Relaxed structures: BiSb3Se2Te4

The amount of Sn in BiSb3Se2Te4 was varied, by putting it in place of one Sb atom (site 3 of 3) in cells of 30 and 20 atoms. In each cell the atoms and the lattice relaxed.

BiSb3Se2Te4 (R3m), relaxed in PBE+D3(BJ) (VASP):
{"group": "R3m", "cell": {"a": 4.218, "c": 58.667}, "sites": [["Bi", "3a", 0, 0, 0.8012], ["Sb", "3a", 0, 0, 0.1965], ["Sb", "3a", 0, 0, 0.3014], ["Sb", "3a", 0, 0, 0.7026], ["Se", "3a", 0, 0, 0.3942], ["Se", "3a", 0, 0, 0.5002], ["Te", "3a", 0, 0, 0.0023], ["Te", "3a", 0, 0, 0.1037], ["Te", "3a", 0, 0, 0.605], ["Te", "3a", 0, 0, 0.8928]]}

Sn substituting for Sb (site 3 of 3) in BiSb3Se2Te4 (R3m), 11.1% Sn, relaxed in PBE+D3(BJ) (VASP):
30
Lattice="-0.0243 7.3041 -0.0016 6.289 3.631 -0.0033 -2.0888 -1.2059 -19.5869" pbc="T T T"
Te 2.079 6.079 -19.458
Te -0.005 2.431 -19.446
Te 4.191 2.425 -19.447
Sb 0.005 0.009 -17.477
Sb 2.099 3.645 -17.479
Sb 4.189 7.298 -17.472
Se 2.105 1.224 -16.006
Se -0.012 4.872 -15.994
Se 4.201 4.856 -16.007
Te -0.013 2.432 -13.5
Te 4.188 2.417 -13.501
Te 2.085 6.082 -13.507
Bi -0.002 0.006 -11.679
Bi 2.092 3.64 -11.681
Bi 4.189 7.297 -11.682
Se 2.096 1.21 -9.808
Se 0.009 4.884 -9.791
Se 4.184 4.855 -9.809
Sn 2.097 6.089 -8.086
Sb 0.013 2.442 -8.004
Sb 4.209 2.435 -8.006
Te 0.004 0.021 -6.289
Te 2.109 3.638 -6.29
Te 4.219 7.315 -6.294
Te 4.168 4.847 -3.627
Te -0.041 4.855 -3.641
Te 2.057 8.504 -3.627
Sb -0.02 2.43 -1.879
Sb 2.07 6.074 -1.885
Sb 4.159 9.717 -1.883

Sn substituting for Sb (site 3 of 3) in BiSb3Se2Te4 (R3m), 16.7% Sn, relaxed in PBE+D3(BJ) (VASP):
20
Lattice="2.1009 3.6389 0 -2.1009 3.6389 0 0 2.4259 39.1234" pbc="T T T"
Te 0 7.278 0.14
Sb 0 4.852 2.092
Se 0 2.426 3.584
Te 0 7.278 6.057
Bi 0 4.852 7.873
Se 0 2.426 9.783
Sb 0 7.278 11.523
Te 0 4.852 13.275
Te 0 2.426 15.948
Sb 0 7.278 17.704
Te 0 4.852 19.715
Sb 0 2.426 21.702
Se 0 7.278 23.172
Te 0 4.852 25.623
Bi 0 2.426 27.464
Se 0 7.278 29.335
Sn 0 4.852 31.147
Te 0 2.426 32.867
Te 0 7.278 35.459
Sb 0 4.852 37.21
